Relaxed structures: Np3Te4

In Np3Te4, every Np atom was replaced by Sc, La or Ce. Each began in the structure of Np3Te4, and the atoms and the lattice relaxed within its symmetry.

Np3Te4 (I-43d), spin-polarized, relaxed in PBEsol:
{"group": "I-43d", "cell": {"a": 9.133}, "sites": [["Np", "12a", 0, 0.25, 0.375], ["Te", "16c", 0.0767, 0.0767, 0.0767]]}

Np3Te4 (I-43d), spin-polarized, relaxed in LDA:
{"group": "I-43d", "cell": {"a": 9.047}, "sites": [["Np", "12a", 0, 0.25, 0.375], ["Te", "16c", 0.0767, 0.0767, 0.0767]]}

Np3Te4 (I-43d), spin-polarized, relaxed in r2SCAN:
{"group": "I-43d", "cell": {"a": 9.503}, "sites": [["Np", "12a", 0, 0.25, 0.375], ["Te", "16c", 0.0742, 0.0742, 0.0742]]}

Sc3Te4 (I-43d), unstable to distortion according to a learned potential, relaxed in LDA:
{"group": "I-43d", "cell": {"a": 8.754}, "sites": [["Sc", "12a", 0, 0.25, 0.375], ["Te", "16c", 0.0685, 0.0685, 0.0685]]}

Sc3Te4 (I-43d), unstable to distortion according to a learned potential, relaxed in r2SCAN:
{"group": "I-43d", "cell": {"a": 9.062}, "sites": [["Sc", "12a", 0, 0.25, 0.375], ["Te", "16c", 0.06, 0.06, 0.06]]}

La3Te4 (I-43d), relaxed in PBEsol:
{"group": "I-43d", "cell": {"a": 9.525}, "sites": [["La", "12a", 0, 0.25, 0.375], ["Te", "16c", 0.0773, 0.0773, 0.0773]]}

La3Te4 (I-43d), relaxed in LDA:
{"group": "I-43d", "cell": {"a": 9.451}, "sites": [["La", "12a", 0, 0.25, 0.375], ["Te", "16c", 0.0776, 0.0776, 0.0776]]}

Ce3Te4 (I-43d), spin-polarized, relaxed in PBEsol:
{"group": "I-43d", "cell": {"a": 9.354}, "sites": [["Ce", "12a", 0, 0.25, 0.375], ["Te", "16c", 0.0775, 0.0775, 0.0775]]}

Ce3Te4 (I-43d), spin-polarized, relaxed in LDA:
{"group": "I-43d", "cell": {"a": 9.272}, "sites": [["Ce", "12a", 0, 0.25, 0.375], ["Te", "16c", 0.0776, 0.0776, 0.0776]]}

Sc3Te4 (I-43d), held on the lattice of Np3Te4, relaxed in PBEsol:
{"group": "I-43d", "cell": {"a": 9.133}, "sites": [["Sc", "12a", 0, 0.25, 0.375], ["Te", "16c", 0.0604, 0.0604, 0.0604]]}

Sc3Te4 (I-43d), held on the lattice of Np3Te4, relaxed in LDA:
{"group": "I-43d", "cell": {"a": 9.047}, "sites": [["Sc", "12a", 0, 0.25, 0.375], ["Te", "16c", 0.0614, 0.0614, 0.0614]]}

Sc3Te4 (I-43d), held on the lattice of Np3Te4, relaxed in r2SCAN:
{"group": "I-43d", "cell": {"a": 9.503}, "sites": [["Sc", "12a", 0, 0.25, 0.375], ["Te", "16c", 0.0425, 0.0425, 0.0425]]}
